Relaxed structures: ZrMoS4

One point defect at a time was put into ZrMoS4: S vacancy (next to 3 Mo); Mo-on-Zr antisite; S-on-Mo antisite. The perfect cell has 54 atoms. Its lattice was held, and the atoms relaxed.

A neutral S vacancy (next to 3 Mo) in ZrMoS4 (P-6m2), 54-atom cell, relaxed in r2SCAN+D3(BJ):
{"group": "P3m1", "cell": {"a": 10.085, "c": 12.296}, "sites": [["Mo", "3d", 0.1111, 0.5556, 0.0019], ["Mo", "3d", 0.113, 0.2261, 0.0002], ["Mo", "3d", 0.4413, 0.2206, 0.9993], ["S", "1a", 0, 0, 0.8877], ["S", "1b", "1/3", "2/3", 0.1232], ["S", "1b", "1/3", "2/3", 0.8808], ["S", "1c", "2/3", "1/3", 0.1198], ["S", "1c", "2/3", "1/3", 0.879], ["S", "3d", 0.104, 0.552, 0.3682], ["S", "3d", 0.1075, 0.215, 0.6305], ["S", "3d", 0.1149, 0.2298, 0.3671], ["S", "3d", 0.1174, 0.5587, 0.6312], ["S", "3d", 0.4374, 0.2187, 0.3681], ["S", "3d", 0.4508, 0.2254, 0.6313], ["S", "6e", 0.0027, 0.3345, 0.8777], ["S", "6e", 0.3302, 0.001, 0.1217], ["Zr", "1a", 0, 0, 0.4813], ["Zr", "1b", "1/3", "2/3", 0.4847], ["Zr", "1c", "2/3", "1/3", 0.4847], ["Zr", "6e", 0.3332, 0, 0.5074]]}

A neutral S vacancy (next to 3 Mo) in ZrMoS4 (P-6m2), 54-atom cell, relaxed in PBE+D3(BJ):
{"group": "P3m1", "cell": {"a": 10.011, "c": 12.032}, "sites": [["Mo", "3d", 0.1109, 0.5555, 0.0021], ["Mo", "3d", 0.1124, 0.2247, 0], ["Mo", "3d", 0.4413, 0.2206, 0.9993], ["S", "1a", 0, 0, 0.8828], ["S", "1b", "1/3", "2/3", 0.1268], ["S", "1b", "1/3", "2/3", 0.8777], ["S", "1c", "2/3", "1/3", 0.1231], ["S", "1c", "2/3", "1/3", 0.8756], ["S", "3d", 0.1023, 0.5511, 0.3644], ["S", "3d", 0.1068, 0.2137, 0.6347], ["S", "3d", 0.1157, 0.2313, 0.3633], ["S", "3d", 0.1189, 0.5594, 0.6352], ["S", "3d", 0.4358, 0.2179, 0.3642], ["S", "3d", 0.4521, 0.2261, 0.6353], ["S", "6e", 0.0029, 0.3346, 0.8744], ["S", "6e", 0.3299, 0.0011, 0.1253], ["Zr", "1a", 0, 0, 0.4787], ["Zr", "1b", "1/3", "2/3", 0.4819], ["Zr", "1c", "2/3", "1/3", 0.4819], ["Zr", "6e", 0, 0.3331, 0.5088]]}

A neutral Mo-on-Zr antisite in ZrMoS4 (P-6m2), 54-atom cell, relaxed in r2SCAN+D3(BJ):
{"group": "P-6m2", "cell": {"a": 10.085, "c": 12.296}, "sites": [["Mo", "1b", 0, 0, 0.5], ["Mo", "3j", 0.1111, 0.2222, 0], ["Mo", "3j", 0.1112, 0.5556, 0], ["Mo", "3j", 0.4444, 0.2222, 0], ["S", "2g", 0, 0, 0.1216], ["S", "2h", "1/3", "2/3", 0.1217], ["S", "2i", "2/3", "1/3", 0.1216], ["S", "6n", 0.1037, 0.2075, 0.3714], ["S", "6n", 0.1099, 0.5549, 0.3693], ["S", "6n", 0.4456, 0.2228, 0.3679], ["S", "12o", 0.0001, 0.3333, 0.1217], ["Zr", "1d", "1/3", "2/3", 0.5], ["Zr", "1f", "2/3", "1/3", 0.5], ["Zr", "6m", 0.3299, 0.0012, 0.5]]}

A neutral Mo-on-Zr antisite in ZrMoS4 (P-6m2), 54-atom cell, relaxed in PBE+D3(BJ):
{"group": "P-6m2", "cell": {"a": 10.011, "c": 12.032}, "sites": [["Mo", "1f", "2/3", "1/3", 0.5], ["Mo", "3j", 0.111, 0.5555, 0], ["Mo", "3j", 0.111, 0.2221, 0], ["Mo", "3j", 0.4444, 0.2222, 0], ["S", "2g", 0, 0, 0.1252], ["S", "2h", "1/3", "2/3", 0.125], ["S", "2i", "2/3", "1/3", 0.125], ["S", "6n", 0.1118, 0.2236, 0.3656], ["S", "6n", 0.1123, 0.5562, 0.3638], ["S", "6n", 0.4589, 0.2294, 0.3673], ["S", "12o", 0.3333, 0.0001, 0.1251], ["Zr", "1b", 0, 0, 0.5], ["Zr", "1d", "1/3", "2/3", 0.5], ["Zr", "6m", 0.3384, 0.0037, 0.5]]}

A neutral S-on-Mo antisite in ZrMoS4 (P-6m2), 54-atom cell, relaxed in r2SCAN+D3(BJ):
{"group": "Amm2", "cell": {"a": 12.296, "b": 10.085, "c": 17.468}, "sites": [["Mo", "2a", 0, 0, 0.1133], ["Mo", "2a", 0, 0, 0.4435], ["Mo", "4d", 0, 0.1627, 0.2769], ["Mo", "4d", 0, 0.1633, 0.9513], ["Mo", "4d", 0, 0.171, 0.6113], ["S", "2a", 0, 0, 0.7272], ["S", "4c", 0.1217, 0, 0.5539], ["S", "4c", 0.1223, 0, 0.9037], ["S", "4c", 0.1224, 0, 0.2225], ["S", "4c", 0.3682, 0, 0.7777], ["S", "4c", 0.3683, 0, 0.444], ["S", "4c", 0.3684, 0, 0.1108], ["S", "8f", 0.1202, 0.1702, 0.3896], ["S", "8f", 0.1229, 0.1794, 0.7216], ["S", "8f", 0.1231, 0.1664, 0.0592], ["S", "8f", 0.3683, 0.1668, 0.9442], ["S", "8f", 0.3685, 0.1668, 0.2774], ["S", "8f", 0.3685, 0.1665, 0.6108], ["Zr", "2b", 0.5, 0, 0.2218], ["Zr", "2b", 0.5, 0, 0.5551], ["Zr", "2b", 0.5, 0, 0.8887], ["Zr", "4e", 0.5, 0.1664, 0.7219], ["Zr", "4e", 0.5, 0.1667, 0.3887], ["Zr", "4e", 0.5, 0.1667, 0.0551]]}

A neutral S-on-Mo antisite in ZrMoS4 (P-6m2), 54-atom cell, relaxed in PBE+D3(BJ):
{"group": "Amm2", "cell": {"a": 12.032, "b": 10.011, "c": 17.34}, "sites": [["Mo", "2b", 0.5, 0, 0.223], ["Mo", "2b", 0.5, 0, 0.5538], ["Mo", "4e", 0.5, 0.1622, 0.3897], ["Mo", "4e", 0.5, 0.1648, 0.7159], ["Mo", "4e", 0.5, 0.1707, 0.0556], ["S", "2b", 0.5, 0, 0.9385], ["S", "4c", 0.1356, 0, 0.5562], ["S", "4c", 0.1356, 0, 0.2231], ["S", "4c", 0.1359, 0, 0.8895], ["S", "4c", 0.3738, 0, 0.4446], ["S", "4c", 0.3748, 0, 0.1125], ["S", "4c", 0.3761, 0, 0.7655], ["S", "8f", 0.1354, 0.1665, 0.0563], ["S", "8f", 0.1355, 0.1669, 0.3896], ["S", "8f", 0.1357, 0.1664, 0.7229], ["S", "8f", 0.3732, 0.1665, 0.6078], ["S", "8f", 0.3737, 0.179, 0.9449], ["S", "8f", 0.3761, 0.1695, 0.2771], ["Zr", "2a", 0, 0, 0.112], ["Zr", "2a", 0, 0, 0.4453], ["Zr", "2a", 0, 0, 0.7785], ["Zr", "4d", 0, 0.1664, 0.9452], ["Zr", "4d", 0, 0.1667, 0.2783], ["Zr", "4d", 0, 0.1667, 0.612]]}
